Relaxed structures: CdGeBr6

Sheets with different numbers of (0001) layers were taken from layered CdGeBr6, stacked as in the bulk. Indices refer to the conventional cell of the ordered crystal (R3). Each sheet stands free in vacuum, and its atoms and in-plane lattice relaxed.

CdGeBr6 (R3), relaxed in r2SCAN+D3(BJ) (VASP):
{"group": "R3", "cell": {"a": 6.668, "c": 18.365}, "sites": [["Br", "9b", 0.0071, 0.3059, 0.4142], ["Br", "9b", 0.0353, 0.6749, 0.9199], ["Cd", "3a", 0, 0, 0.6635], ["Ge", "3a", 0, 0, 0.3342]]}

A sheet of CdGeBr6 (R3), 1 layer, relaxed in r2SCAN+D3(BJ) (VASP):
8
Lattice="6.6837 0 0 -3.3419 5.7883 0 0 0 15.9833" pbc="T T F"
Br 2.338 0.182 6.52
Br 5.357 1.934 6.52
Br 2.33 3.673 6.52
Ge 3.342 1.929 8
Cd 0 3.859 8
Br 4.346 0.182 9.479
Br 1.326 1.934 9.479
Br 4.353 3.673 9.479

A sheet of CdGeBr6 (R3), 1 layer, relaxed in PBE+D3(BJ) (VASP):
8
Lattice="6.6986 0 0 -3.3493 5.8012 0 0 0 15.9833" pbc="T T F"
Br 2.332 0.178 6.505
Br 5.379 1.93 6.505
Br 2.338 3.693 6.505
Ge 3.349 1.934 8
Cd 0 3.867 8
Br 4.367 0.178 9.494
Br 1.32 1.93 9.494
Br 4.361 3.693 9.494

A sheet of CdGeBr6 (R3), 2 layers, relaxed in r2SCAN+D3(BJ) (VASP):
16
Lattice="6.6743 0 0 -3.3371 5.7801 0 0 0 22.0919" pbc="T T F"
Br 2.355 0.163 6.49
Br 5.355 1.958 6.49
Br 2.301 3.659 6.49
Ge 3.337 1.927 7.954
Cd 0 3.853 8.026
Br 4.376 0.201 9.447
Br 1.324 1.89 9.447
Br 4.312 3.689 9.447
Br -0.995 2.104 12.652
Br 2.012 3.867 12.652
Br -1.018 5.589 12.652
Cd 0 0 14.138
Ge 0 3.853 14.137
Br 1.014 2.11 15.614
Br -2.017 3.847 15.614
Br 1.003 5.603 15.614

A sheet of CdGeBr6 (R3), 2 layers, relaxed in PBE+D3(BJ) (VASP):
16
Lattice="6.691 0 0 -3.3455 5.7946 0 0 0 22.0919" pbc="T T F"
Br 2.353 0.156 6.488
Br 5.379 1.96 6.488
Br 2.304 3.678 6.488
Ge 3.345 1.932 7.965
Cd 0 3.863 8.049
Br 4.402 0.2 9.472
Br 1.318 1.882 9.472
Br 4.316 3.712 9.472
Br -1.007 2.105 12.625
Br 2.026 3.87 12.625
Br -1.019 5.614 12.625
Cd 0 0 14.124
Ge 0 3.863 14.124
Br 1.028 2.111 15.615
Br -2.031 3.848 15.615
Br 1.003 5.63 15.615

A sheet of CdGeBr6 (R3), 3 layers, relaxed in r2SCAN+D3(BJ) (VASP):
24
Lattice="6.6717 0 0 -3.3358 5.7778 0 0 0 28.2005" pbc="T T F"
Br 2.354 0.163 6.479
Br 5.354 1.957 6.479
Br 2.3 3.658 6.479
Ge 3.336 1.926 7.942
Cd 0 3.852 8.018
Br 4.374 0.202 9.436
Br 1.323 1.889 9.436
Br 4.31 3.687 9.436
Br -0.973 2.085 12.624
Br 2.016 3.893 12.624
Br -1.044 5.578 12.624
Ge 0 3.852 14.092
Cd 0 0 14.165
Br 1.048 2.129 15.58
Br -2.016 3.806 15.58
Br 0.968 5.62 15.58
Br 2.012 0.013 18.77
Br 5.655 1.736 18.77
Br 2.341 4.029 18.77
Ge 0 0 20.257
Cd 3.336 1.926 20.255
Br 1.003 1.75 21.733
Br -2.322 4.034 21.733
Br 1.319 5.771 21.733

A sheet of CdGeBr6 (R3), 3 layers, relaxed in PBE+D3(BJ) (VASP):
24
Lattice="6.6871 0 0 -3.3435 5.7912 0 0 0 28.2005" pbc="T T F"
Br 2.35 0.156 6.479
Br 5.377 1.957 6.479
Br 2.304 3.678 6.479
Ge 3.344 1.93 7.954
Cd 0 3.861 8.042
Br 4.399 0.201 9.465
Br 1.318 1.881 9.465
Br 4.314 3.71 9.465
Br -0.983 2.083 12.611
Br 2.031 3.898 12.611
Br -1.048 5.601 12.611
Ge 0 3.861 14.091
Cd 0 0 14.175
Br 1.066 2.132 15.594
Br -2.03 3.802 15.594
Br 0.964 5.648 15.594
Br 2.025 0.006 18.739
Br 5.669 1.751 18.739
Br 2.336 4.034 18.739
Ge 0 0 20.24
Cd 3.344 1.93 20.238
Br 1.002 1.767 21.731
Br -2.315 4.04 21.731
Br 1.312 5.776 21.731
